Relaxed structures: Ta2Ti2WRu3

In Ta2Ti2WRu3, every Ta atom was replaced by Al, Cu or Nb. Each began in the structure of Ta2Ti2WRu3, and the atoms and the lattice relaxed within its symmetry.

Ta2Ti2WRu3 (P4mm), relaxed in r2SCAN (our DFT code):
{"group": "P4mm", "cell": {"a": 3.135, "c": 12.571}, "sites": [["Ru", "1b", 0.5, 0.5, 0.2551], ["Ru", "1b", 0.5, 0.5, 0.5027], ["Ru", "1b", 0.5, 0.5, 0.744], ["Ta", "1a", 0, 0, 0.1209], ["Ta", "1a", 0, 0, 0.3798], ["Ti", "1a", 0, 0, 0.6308], ["Ti", "1a", 0, 0, 0.8705], ["W", "1b", 0.5, 0.5, 0.9962]]}

Ta2Ti2WRu3 (P4mm), relaxed in PBEsol (our DFT code):
{"group": "P4mm", "cell": {"a": 3.117, "c": 12.483}, "sites": [["Ru", "1b", 0.5, 0.5, 0.2548], ["Ru", "1b", 0.5, 0.5, 0.5036], ["Ru", "1b", 0.5, 0.5, 0.7443], ["Ta", "1a", 0, 0, 0.121], ["Ta", "1a", 0, 0, 0.38], ["Ti", "1a", 0, 0, 0.6306], ["Ti", "1a", 0, 0, 0.8702], ["W", "1b", 0.5, 0.5, 0.9954]]}

Ta2Ti2WRu3 (P4mm), relaxed in rMS-RPBEl (VASP):
{"group": "P4mm", "cell": {"a": 3.135, "c": 12.571}, "sites": [["Ru", "1b", 0.5, 0.5, 0.255], ["Ru", "1b", 0.5, 0.5, 0.5026], ["Ru", "1b", 0.5, 0.5, 0.7445], ["Ta", "1a", 0, 0, 0.1209], ["Ta", "1a", 0, 0, 0.3792], ["Ti", "1a", 0, 0, 0.63], ["Ti", "1a", 0, 0, 0.8708], ["W", "1b", 0.5, 0.5, 0.9969]]}

Ta2Ti2WRu3 (P4mm), relaxed in r2SCAN+SOC (our DFT code):
{"group": "P4mm", "cell": {"a": 3.134, "c": 12.575}, "sites": [["Ru", "1b", 0.5, 0.5, 0.2553], ["Ru", "1b", 0.5, 0.5, 0.5026], ["Ru", "1b", 0.5, 0.5, 0.744], ["Ta", "1a", 0, 0, 0.1211], ["Ta", "1a", 0, 0, 0.3798], ["Ti", "1a", 0, 0, 0.6307], ["Ti", "1a", 0, 0, 0.8703], ["W", "1b", 0.5, 0.5, 0.9961]]}

Ta2Ti2WRu3 (P4mm), relaxed in HSE06 (our DFT code):
{"group": "P4mm", "cell": {"a": 3.127, "c": 12.547}, "sites": [["Ru", "1b", 0.5, 0.5, 0.2561], ["Ru", "1b", 0.5, 0.5, 0.5024], ["Ru", "1b", 0.5, 0.5, 0.7431], ["Ta", "1a", 0, 0, 0.1205], ["Ta", "1a", 0, 0, 0.3798], ["Ti", "1a", 0, 0, 0.6312], ["Ti", "1a", 0, 0, 0.8706], ["W", "1b", 0.5, 0.5, 0.9963]]}

Ti2Al2WRu3 (P4mm), unstable to distortion according to a learned potential, relaxed in PBEsol (our DFT code):
{"group": "P4mm", "cell": {"a": 3.025, "c": 12.34}, "sites": [["Al", "1a", 0, 0, 0.1445], ["Al", "1a", 0, 0, 0.3738], ["Ru", "1b", 0.5, 0.5, 0.2565], ["Ru", "1b", 0.5, 0.5, 0.4994], ["Ru", "1b", 0.5, 0.5, 0.7444], ["Ti", "1a", 0, 0, 0.6141], ["Ti", "1a", 0, 0, 0.8633], ["W", "1b", 0.5, 0.5, 0.0041]]}

Ti2Al2WRu3 (P4mm), unstable to distortion according to a learned potential, relaxed in rMS-RPBEl (VASP):
{"group": "P4mm", "cell": {"a": 3.045, "c": 12.438}, "sites": [["Al", "1a", 0, 0, 0.1452], ["Al", "1a", 0, 0, 0.3736], ["Ru", "1b", 0.5, 0.5, 0.2562], ["Ru", "1b", 0.5, 0.5, 0.4984], ["Ru", "1b", 0.5, 0.5, 0.744], ["Ti", "1a", 0, 0, 0.614], ["Ti", "1a", 0, 0, 0.8635], ["W", "1b", 0.5, 0.5, 0.005]]}

Ti2Al2WRu3 (P4mm), unstable to distortion according to a learned potential, relaxed in r2SCAN+SOC (our DFT code):
{"group": "P4mm", "cell": {"a": 3.035, "c": 12.442}, "sites": [["Al", "1a", 0, 0, 0.1468], ["Al", "1a", 0, 0, 0.3735], ["Ru", "1b", 0.5, 0.5, 0.2568], ["Ru", "1b", 0.5, 0.5, 0.4987], ["Ru", "1b", 0.5, 0.5, 0.7437], ["Ti", "1a", 0, 0, 0.6131], ["Ti", "1a", 0, 0, 0.8618], ["W", "1b", 0.5, 0.5, 0.0056]]}

Ti2Al2WRu3 (P4mm), unstable to distortion according to a learned potential, relaxed in HSE06 (our DFT code):
{"group": "P4mm", "cell": {"a": 3.013, "c": 12.538}, "sites": [["Al", "1a", 0, 0, 0.1515], ["Al", "1a", 0, 0, 0.3737], ["Ru", "1b", 0.5, 0.5, 0.2594], ["Ru", "1b", 0.5, 0.5, 0.4993], ["Ru", "1b", 0.5, 0.5, 0.742], ["Ti", "1a", 0, 0, 0.6115], ["Ti", "1a", 0, 0, 0.8568], ["W", "1b", 0.5, 0.5, 0.0059]]}

Ti2Cu2WRu3 (P4mm), unstable to distortion according to a learned potential, relaxed in PBEsol (our DFT code):
{"group": "P4mm", "cell": {"a": 3.086, "c": 11.476}, "sites": [["Cu", "1a", 0, 0, 0.137], ["Cu", "1a", 0, 0, 0.3665], ["Ru", "1b", 0.5, 0.5, 0.2474], ["Ru", "1b", 0.5, 0.5, 0.4925], ["Ru", "1b", 0.5, 0.5, 0.749], ["Ti", "1a", 0, 0, 0.6096], ["Ti", "1a", 0, 0, 0.8749], ["W", "1b", 0.5, 0.5, 0.0231]]}

Ti2Cu2WRu3 (P4mm), unstable to distortion according to a learned potential, relaxed in rMS-RPBEl (VASP):
{"group": "P4mm", "cell": {"a": 3.108, "c": 11.542}, "sites": [["Cu", "1a", 0, 0, 0.1378], ["Cu", "1a", 0, 0, 0.3653], ["Ru", "1b", 0.5, 0.5, 0.2468], ["Ru", "1b", 0.5, 0.5, 0.4912], ["Ru", "1b", 0.5, 0.5, 0.749], ["Ti", "1a", 0, 0, 0.6096], ["Ti", "1a", 0, 0, 0.8755], ["W", "1b", 0.5, 0.5, 0.0248]]}

Ti2Cu2WRu3 (P4mm), unstable to distortion according to a learned potential, relaxed in r2SCAN+SOC (our DFT code):
{"group": "P4mm", "cell": {"a": 3.109, "c": 11.512}, "sites": [["Cu", "1a", 0, 0, 0.1365], ["Cu", "1a", 0, 0, 0.3654], ["Ru", "1b", 0.5, 0.5, 0.2458], ["Ru", "1b", 0.5, 0.5, 0.4926], ["Ru", "1b", 0.5, 0.5, 0.7497], ["Ti", "1a", 0, 0, 0.6095], ["Ti", "1a", 0, 0, 0.8753], ["W", "1b", 0.5, 0.5, 0.0251]]}

Ti2Cu2WRu3 (P4mm), unstable to distortion according to a learned potential, relaxed in HSE06 (our DFT code):
{"group": "P4mm", "cell": {"a": 3.121, "c": 11.422}, "sites": [["Cu", "1a", 0, 0, 0.1355], ["Cu", "1a", 0, 0, 0.3646], ["Ru", "1b", 0.5, 0.5, 0.2415], ["Ru", "1b", 0.5, 0.5, 0.494], ["Ru", "1b", 0.5, 0.5, 0.7507], ["Ti", "1a", 0, 0, 0.6097], ["Ti", "1a", 0, 0, 0.8752], ["W", "1b", 0.5, 0.5, 0.0288]]}

Ti2Nb2WRu3 (P4mm), relaxed in PBEsol (our DFT code):
{"group": "P4mm", "cell": {"a": 3.113, "c": 12.494}, "sites": [["Nb", "1a", 0, 0, 0.121], ["Nb", "1a", 0, 0, 0.3794], ["Ru", "1b", 0.5, 0.5, 0.2541], ["Ru", "1b", 0.5, 0.5, 0.5052], ["Ru", "1b", 0.5, 0.5, 0.7448], ["Ti", "1a", 0, 0, 0.6298], ["Ti", "1a", 0, 0, 0.87], ["W", "1b", 0.5, 0.5, 0.9958]]}

Ti2Nb2WRu3 (P4mm), relaxed in rMS-RPBEl (VASP):
{"group": "P4mm", "cell": {"a": 3.135, "c": 12.581}, "sites": [["Nb", "1a", 0, 0, 0.121], ["Nb", "1a", 0, 0, 0.3787], ["Ru", "1b", 0.5, 0.5, 0.2545], ["Ru", "1b", 0.5, 0.5, 0.504], ["Ru", "1b", 0.5, 0.5, 0.7449], ["Ti", "1a", 0, 0, 0.6294], ["Ti", "1a", 0, 0, 0.8705], ["W", "1b", 0.5, 0.5, 0.9971]]}

Ti2Nb2WRu3 (P4mm), relaxed in r2SCAN+SOC (our DFT code):
{"group": "P4mm", "cell": {"a": 3.135, "c": 12.583}, "sites": [["Nb", "1a", 0, 0, 0.1209], ["Nb", "1a", 0, 0, 0.3793], ["Ru", "1b", 0.5, 0.5, 0.2548], ["Ru", "1b", 0.5, 0.5, 0.5044], ["Ru", "1b", 0.5, 0.5, 0.7445], ["Ti", "1a", 0, 0, 0.6299], ["Ti", "1a", 0, 0, 0.8699], ["W", "1b", 0.5, 0.5, 0.9962]]}

Ti2Nb2WRu3 (P4mm), relaxed in HSE06 (our DFT code):
{"group": "P4mm", "cell": {"a": 3.123, "c": 12.542}, "sites": [["Nb", "1a", 0, 0, 0.1211], ["Nb", "1a", 0, 0, 0.379], ["Ru", "1b", 0.5, 0.5, 0.2557], ["Ru", "1b", 0.5, 0.5, 0.5035], ["Ru", "1b", 0.5, 0.5, 0.7437], ["Ti", "1a", 0, 0, 0.6301], ["Ti", "1a", 0, 0, 0.8701], ["W", "1b", 0.5, 0.5, 0.9969]]}

Ti2Cu2WRu3 (P4mm), held on the lattice of Ta2Ti2WRu3, relaxed in r2SCAN (our DFT code):
{"group": "P4mm", "cell": {"a": 3.135, "c": 12.57}, "sites": [["Cu", "1a", 0, 0, 0.1331], ["Cu", "1a", 0, 0, 0.3633], ["Ru", "1b", 0.5, 0.5, 0.2339], ["Ru", "1b", 0.5, 0.5, 0.5045], ["Ru", "1b", 0.5, 0.5, 0.7526], ["Ti", "1a", 0, 0, 0.6145], ["Ti", "1a", 0, 0, 0.8735], ["W", "1b", 0.5, 0.5, 0.0245]]}

Ti2Cu2WRu3 (P4mm), held on the lattice of Ta2Ti2WRu3, relaxed in PBEsol (our DFT code):
{"group": "P4mm", "cell": {"a": 3.117, "c": 12.483}, "sites": [["Cu", "1a", 0, 0, 0.1349], ["Cu", "1a", 0, 0, 0.365], ["Ru", "1b", 0.5, 0.5, 0.2384], ["Ru", "1b", 0.5, 0.5, 0.5021], ["Ru", "1b", 0.5, 0.5, 0.751], ["Ti", "1a", 0, 0, 0.6129], ["Ti", "1a", 0, 0, 0.8725], ["W", "1b", 0.5, 0.5, 0.0232]]}

Ti2Cu2WRu3 (P4mm), held on the lattice of Ta2Ti2WRu3, relaxed in rMS-RPBEl (VASP):
{"group": "P4mm", "cell": {"a": 3.135, "c": 12.571}, "sites": [["Cu", "1a", 0, 0, 0.1348], ["Cu", "1a", 0, 0, 0.3639], ["Ru", "1b", 0.5, 0.5, 0.2368], ["Ru", "1b", 0.5, 0.5, 0.5015], ["Ru", "1b", 0.5, 0.5, 0.751], ["Ti", "1a", 0, 0, 0.6137], ["Ti", "1a", 0, 0, 0.8736], ["W", "1b", 0.5, 0.5, 0.0247]]}

Ti2Cu2WRu3 (P4mm), held on the lattice of Ta2Ti2WRu3, relaxed in r2SCAN+SOC (our DFT code):
{"group": "P4mm", "cell": {"a": 3.134, "c": 12.575}, "sites": [["Cu", "1a", 0, 0, 0.1333], ["Cu", "1a", 0, 0, 0.3634], ["Ru", "1b", 0.5, 0.5, 0.2347], ["Ru", "1b", 0.5, 0.5, 0.5043], ["Ru", "1b", 0.5, 0.5, 0.7524], ["Ti", "1a", 0, 0, 0.6144], ["Ti", "1a", 0, 0, 0.8733], ["W", "1b", 0.5, 0.5, 0.0243]]}

Ti2Cu2WRu3 (P4mm), held on the lattice of Ta2Ti2WRu3, relaxed in HSE06 (our DFT code):
{"group": "P4mm", "cell": {"a": 3.127, "c": 12.546}, "sites": [["Cu", "1a", 0, 0, 0.1287], ["Cu", "1a", 0, 0, 0.3608], ["Ru", "1b", 0.5, 0.5, 0.2237], ["Ru", "1b", 0.5, 0.5, 0.513], ["Ru", "1b", 0.5, 0.5, 0.7558], ["Ti", "1a", 0, 0, 0.6187], ["Ti", "1a", 0, 0, 0.8741], ["W", "1b", 0.5, 0.5, 0.0253]]}
